Relaxed structures: Ti4MoNi

In Ti4MoNi, a fraction x of the Ni atoms was replaced by Pt. Every composition used one cell of 12 atoms with 2 of these sites, and the atoms and the lattice relaxed.

Ti4MoNi (P4/mmm), relaxed in vdW-DF3-opt2 (Quantum ESPRESSO):
{"group": "P4/mmm", "cell": {"a": 3.099, "c": 9.415}, "sites": [["Mo", "1a", 0, 0, 0], ["Ni", "1d", 0.5, 0.5, 0.5], ["Ti", "2g", 0, 0, 0.3466], ["Ti", "2h", 0.5, 0.5, 0.1628]]}

Ti4MoNi (P4/mmm), relaxed in HSE03 (our DFT code):
{"group": "P4/mmm", "cell": {"a": 3.104, "c": 9.503}, "sites": [["Mo", "1a", 0, 0, 0], ["Ni", "1d", 0.5, 0.5, 0.5], ["Ti", "2g", 0, 0, 0.3457], ["Ti", "2h", 0.5, 0.5, 0.1603]]}

Ti8Mo2NiPt (I4/mmm), relaxed in vdW-DF3-opt2 (Quantum ESPRESSO):
{"group": "I4/mmm", "cell": {"a": 4.428, "c": 18.904}, "sites": [["Mo", "4d", 0, 0.5, 0.25], ["Ni", "2a", 0, 0, 0], ["Pt", "2b", 0, 0, 0.5], ["Ti", "4e", 0, 0, 0.1699], ["Ti", "4e", 0, 0, 0.33], ["Ti", "8g", 0, 0.5, 0.0797]]}

Ti8Mo2NiPt (I4/mmm), relaxed in r2SCAN+rVV10 (our DFT code):
{"group": "I4/mmm", "cell": {"a": 4.436, "c": 18.96}, "sites": [["Mo", "4d", 0, 0.5, 0.25], ["Ni", "2a", 0, 0, 0], ["Pt", "2b", 0, 0, 0.5], ["Ti", "4e", 0, 0, 0.1704], ["Ti", "4e", 0, 0, 0.3296], ["Ti", "8g", 0, 0.5, 0.0792]]}

Ti8Mo2NiPt (I4/mmm), relaxed in HSE03 (our DFT code):
{"group": "I4/mmm", "cell": {"a": 4.432, "c": 19.061}, "sites": [["Mo", "4d", 0, 0.5, 0.25], ["Ni", "2a", 0, 0, 0], ["Pt", "2b", 0, 0, 0.5], ["Ti", "4e", 0, 0, 0.1713], ["Ti", "4e", 0, 0, 0.3291], ["Ti", "8g", 0, 0.5, 0.0797]]}

Ti8Mo2NiPt (I4/mmm), relaxed in HSE06 (our DFT code):
{"group": "I4/mmm", "cell": {"a": 4.427, "c": 19.071}, "sites": [["Mo", "4d", 0, 0.5, 0.25], ["Ni", "2a", 0, 0, 0], ["Pt", "2b", 0, 0, 0.5], ["Ti", "4e", 0, 0, 0.1714], ["Ti", "4e", 0, 0, 0.3291], ["Ti", "8g", 0, 0.5, 0.0797]]}

Ti4MoPt (P4/mmm), relaxed in r2SCAN (our DFT code):
{"group": "P4/mmm", "cell": {"a": 3.184, "c": 9.469}, "sites": [["Mo", "1a", 0, 0, 0], ["Pt", "1d", 0.5, 0.5, 0.5], ["Ti", "2g", 0, 0, 0.3376], ["Ti", "2h", 0.5, 0.5, 0.1571]]}

Ti4MoPt (P4/mmm), relaxed in PBEsol (our DFT code):
{"group": "P4/mmm", "cell": {"a": 3.156, "c": 9.388}, "sites": [["Mo", "1a", 0, 0, 0], ["Pt", "1d", 0.5, 0.5, 0.5], ["Ti", "2g", 0, 0, 0.3369], ["Ti", "2h", 0.5, 0.5, 0.1582]]}

Ti4MoPt (P4/mmm), relaxed in vdW-DF3-opt2 (Quantum ESPRESSO):
{"group": "P4/mmm", "cell": {"a": 3.167, "c": 9.431}, "sites": [["Mo", "1a", 0, 0, 0], ["Pt", "1d", 0.5, 0.5, 0.5], ["Ti", "2g", 0, 0, 0.3364], ["Ti", "2h", 0.5, 0.5, 0.1583]]}

Ti4MoPt (P4/mmm), relaxed in r2SCAN+rVV10 (our DFT code):
{"group": "P4/mmm", "cell": {"a": 3.174, "c": 9.443}, "sites": [["Mo", "1a", 0, 0, 0], ["Pt", "1d", 0.5, 0.5, 0.5], ["Ti", "2g", 0, 0, 0.3376], ["Ti", "2h", 0.5, 0.5, 0.1575]]}

Ti4MoPt (P4/mmm), relaxed in HSE03 (our DFT code):
{"group": "P4/mmm", "cell": {"a": 3.174, "c": 9.474}, "sites": [["Mo", "1a", 0, 0, 0], ["Pt", "1d", 0.5, 0.5, 0.5], ["Ti", "2g", 0, 0, 0.3367], ["Ti", "2h", 0.5, 0.5, 0.1558]]}
